Relaxed structures: Au2CuSn4

In Au2CuSn4, every Sn atom was replaced by Ge, In or Sb. Each began in the structure of Au2CuSn4, and the atoms and the lattice relaxed within its symmetry.

Au2CuSn4 (R-3m), relaxed in AM05 (VASP):
{"group": "R-3m", "cell": {"a": 4.451, "c": 27.191}, "sites": [["Au", "6c", 0, 0, 0.095], ["Cu", "3a", 0, 0, 0], ["Sn", "6c", 0, 0, 0.2026], ["Sn", "6c", 0, 0, 0.3743]]}

Au2CuSn4 (R-3m), relaxed in BEEF-vdW (VASP):
{"group": "R-3m", "cell": {"a": 4.574, "c": 28.3}, "sites": [["Au", "6c", 0, 0, 0.0944], ["Cu", "3a", 0, 0, 0], ["Sn", "6c", 0, 0, 0.2016], ["Sn", "6c", 0, 0, 0.3733]]}

Au2CuSn4 (R-3m), relaxed in r2SCAN+rVV10 (our DFT code):
{"group": "R-3m", "cell": {"a": 4.444, "c": 27.428}, "sites": [["Au", "6c", 0, 0, 0.0945], ["Cu", "3a", 0, 0, 0], ["Sn", "6c", 0, 0, 0.2018], ["Sn", "6c", 0, 0, 0.374]]}

Au2CuSn4 (R-3m), relaxed in HSE06 (our DFT code):
{"group": "R-3m", "cell": {"a": 4.483, "c": 27.516}, "sites": [["Au", "6c", 0, 0, 0.0951], ["Cu", "3a", 0, 0, 0], ["Sn", "6c", 0, 0, 0.2022], ["Sn", "6c", 0, 0, 0.3759]]}

Au2CuSn4 (R-3m), relaxed in HISS (our DFT code):
{"group": "R-3m", "cell": {"a": 4.466, "c": 27.44}, "sites": [["Au", "6c", 0, 0, 0.0952], ["Cu", "3a", 0, 0, 0], ["Sn", "6c", 0, 0, 0.202], ["Sn", "6c", 0, 0, 0.3764]]}

Au2CuGe4 (R-3m), relaxed in PBEsol (our DFT code):
{"group": "R-3m", "cell": {"a": 4.116, "c": 26.331}, "sites": [["Au", "6c", 0, 0, 0.0967], ["Cu", "3a", 0, 0, 0], ["Ge", "6c", 0, 0, 0.1994], ["Ge", "6c", 0, 0, 0.3719]]}

Au2CuGe4 (R-3m), relaxed in BEEF-vdW (VASP):
{"group": "R-3m", "cell": {"a": 4.198, "c": 27.491}, "sites": [["Au", "6c", 0, 0, 0.0958], ["Cu", "3a", 0, 0, 0], ["Ge", "6c", 0, 0, 0.1972], ["Ge", "6c", 0, 0, 0.3702]]}

Au2CuGe4 (R-3m), relaxed in r2SCAN+rVV10 (our DFT code):
{"group": "R-3m", "cell": {"a": 4.099, "c": 26.574}, "sites": [["Au", "6c", 0, 0, 0.0962], ["Cu", "3a", 0, 0, 0], ["Ge", "6c", 0, 0, 0.198], ["Ge", "6c", 0, 0, 0.3713]]}

Au2CuGe4 (R-3m), relaxed in HSE06 (our DFT code):
{"group": "R-3m", "cell": {"a": 4.156, "c": 26.43}, "sites": [["Au", "6c", 0, 0, 0.0971], ["Cu", "3a", 0, 0, 0], ["Ge", "6c", 0, 0, 0.1997], ["Ge", "6c", 0, 0, 0.374]]}

Au2CuGe4 (R-3m), relaxed in HISS (our DFT code):
{"group": "R-3m", "cell": {"a": 4.149, "c": 26.216}, "sites": [["Au", "6c", 0, 0, 0.0974], ["Cu", "3a", 0, 0, 0], ["Ge", "6c", 0, 0, 0.2], ["Ge", "6c", 0, 0, 0.3759]]}

Au2CuIn4 (R-3m), relaxed in PBEsol (our DFT code):
{"group": "R-3m", "cell": {"a": 4.347, "c": 27.515}, "sites": [["Au", "6c", 0, 0, 0.0931], ["Cu", "3a", 0, 0, 0], ["In", "6c", 0, 0, 0.1994], ["In", "6c", 0, 0, 0.3752]]}

Au2CuIn4 (R-3m), relaxed in BEEF-vdW (VASP):
{"group": "R-3m", "cell": {"a": 4.539, "c": 28.154}, "sites": [["Au", "6c", 0, 0, 0.0935], ["Cu", "3a", 0, 0, 0], ["In", "6c", 0, 0, 0.2008], ["In", "6c", 0, 0, 0.3746]]}

Au2CuIn4 (R-3m), relaxed in r2SCAN+rVV10 (our DFT code):
{"group": "R-3m", "cell": {"a": 4.338, "c": 27.644}, "sites": [["Au", "6c", 0, 0, 0.093], ["Cu", "3a", 0, 0, 0], ["In", "6c", 0, 0, 0.1992], ["In", "6c", 0, 0, 0.375]]}

Au2CuIn4 (R-3m), relaxed in HSE06 (our DFT code):
{"group": "R-3m", "cell": {"a": 4.424, "c": 27.52}, "sites": [["Au", "6c", 0, 0, 0.0939], ["Cu", "3a", 0, 0, 0], ["In", "6c", 0, 0, 0.1999], ["In", "6c", 0, 0, 0.3773]]}

Au2CuIn4 (R-3m), relaxed in HISS (our DFT code):
{"group": "R-3m", "cell": {"a": 4.397, "c": 27.504}, "sites": [["Au", "6c", 0, 0, 0.094], ["Cu", "3a", 0, 0, 0], ["In", "6c", 0, 0, 0.1994], ["In", "6c", 0, 0, 0.3778]]}

Au2CuSb4 (R-3m), unstable to distortion according to a learned potential, relaxed in PBEsol (our DFT code):
{"group": "R-3m", "cell": {"a": 4.153, "c": 32.226}, "sites": [["Au", "6c", 0, 0, 0.0849], ["Cu", "3a", 0, 0, 0], ["Sb", "6c", 0, 0, 0.2034], ["Sb", "6c", 0, 0, 0.3727]]}

Au2CuSb4 (R-3m), unstable to distortion according to a learned potential, relaxed in AM05 (VASP):
{"group": "R-3m", "cell": {"a": 4.156, "c": 32.112}, "sites": [["Au", "6c", 0, 0, 0.0848], ["Cu", "3a", 0, 0, 0], ["Sb", "6c", 0, 0, 0.2038], ["Sb", "6c", 0, 0, 0.3729]]}

Au2CuSb4 (R-3m), unstable to distortion according to a learned potential, relaxed in BEEF-vdW (VASP):
{"group": "R-3m", "cell": {"a": 4.261, "c": 32.786}, "sites": [["Au", "6c", 0, 0, 0.0862], ["Cu", "3a", 0, 0, 0], ["Sb", "6c", 0, 0, 0.1988], ["Sb", "6c", 0, 0, 0.3713]]}

Au2CuSb4 (R-3m), unstable to distortion according to a learned potential, relaxed in r2SCAN+rVV10 (our DFT code):
{"group": "R-3m", "cell": {"a": 4.15, "c": 32.563}, "sites": [["Au", "6c", 0, 0, 0.0846], ["Cu", "3a", 0, 0, 0], ["Sb", "6c", 0, 0, 0.2034], ["Sb", "6c", 0, 0, 0.3724]]}

Au2CuSb4 (R-3m), unstable to distortion according to a learned potential, relaxed in HSE06 (our DFT code):
{"group": "R-3m", "cell": {"a": 4.218, "c": 32.489}, "sites": [["Au", "6c", 0, 0, 0.084], ["Cu", "3a", 0, 0, 0], ["Sb", "6c", 0, 0, 0.2078], ["Sb", "6c", 0, 0, 0.374]]}

Au2CuSb4 (R-3m), unstable to distortion according to a learned potential, relaxed in HISS (our DFT code):
{"group": "R-3m", "cell": {"a": 4.218, "c": 32.682}, "sites": [["Au", "6c", 0, 0, 0.083], ["Cu", "3a", 0, 0, 0], ["Sb", "6c", 0, 0, 0.2101], ["Sb", "6c", 0, 0, 0.3747]]}

Au2CuIn4 (R-3m), held on the lattice of Au2CuSn4, relaxed in r2SCAN (our DFT code):
{"group": "R-3m", "cell": {"a": 4.468, "c": 27.572}, "sites": [["Au", "6c", 0, 0, 0.0937], ["Cu", "3a", 0, 0, 0], ["In", "6c", 0, 0, 0.2005], ["In", "6c", 0, 0, 0.3759]]}

Au2CuIn4 (R-3m), held on the lattice of Au2CuSn4, relaxed in PBEsol (our DFT code):
{"group": "R-3m", "cell": {"a": 4.452, "c": 27.287}, "sites": [["Au", "6c", 0, 0, 0.0938], ["Cu", "3a", 0, 0, 0], ["In", "6c", 0, 0, 0.2007], ["In", "6c", 0, 0, 0.3759]]}

Au2CuIn4 (R-3m), held on the lattice of Au2CuSn4, relaxed in BEEF-vdW (VASP):
{"group": "R-3m", "cell": {"a": 4.573, "c": 28.305}, "sites": [["Au", "6c", 0, 0, 0.0934], ["Cu", "3a", 0, 0, 0], ["In", "6c", 0, 0, 0.201], ["In", "6c", 0, 0, 0.3747]]}

Au2CuIn4 (R-3m), held on the lattice of Au2CuSn4, relaxed in r2SCAN+rVV10 (our DFT code):
{"group": "R-3m", "cell": {"a": 4.444, "c": 27.428}, "sites": [["Au", "6c", 0, 0, 0.0938], ["Cu", "3a", 0, 0, 0], ["In", "6c", 0, 0, 0.2004], ["In", "6c", 0, 0, 0.3758]]}

Au2CuIn4 (R-3m), held on the lattice of Au2CuSn4, relaxed in HSE06 (our DFT code):
{"group": "R-3m", "cell": {"a": 4.483, "c": 27.511}, "sites": [["Au", "6c", 0, 0, 0.0942], ["Cu", "3a", 0, 0, 0], ["In", "6c", 0, 0, 0.2004], ["In", "6c", 0, 0, 0.378]]}

Au2CuIn4 (R-3m), held on the lattice of Au2CuSn4, relaxed in HISS (our DFT code):
{"group": "R-3m", "cell": {"a": 4.466, "c": 27.433}, "sites": [["Au", "6c", 0, 0, 0.0944], ["Cu", "3a", 0, 0, 0], ["In", "6c", 0, 0, 0.2001], ["In", "6c", 0, 0, 0.3787]]}
